Relaxed structures: C2N4O4S3

In C2N4O4S3, every S atom was replaced by Se or Te. Each began in the structure of C2N4O4S3, and the atoms and the lattice relaxed within its symmetry.

C2N4O4Se3 (C2/c), held on the lattice of C2N4O4S3, relaxed in HSE06+D3 (VASP):
{"group": "C2/c", "cell": {"a": 13.93, "b": 8.448, "c": 8.603, "beta": 126.16}, "sites": [["C", "8f", 0.049, 0.0433, 0.75], ["N", "8f", 0.1073, 0.1924, 0.7712], ["N", "8f", 0.1105, 0.2977, 0.2644], ["O", "8f", 0.1205, 0.2907, 0.8865], ["O", "8f", 0.1467, 0.2064, 0.676], ["Se", "4e", 0, 0.4, 0.25], ["Se", "8f", 0.1481, 0.1063, 0.2499]]}
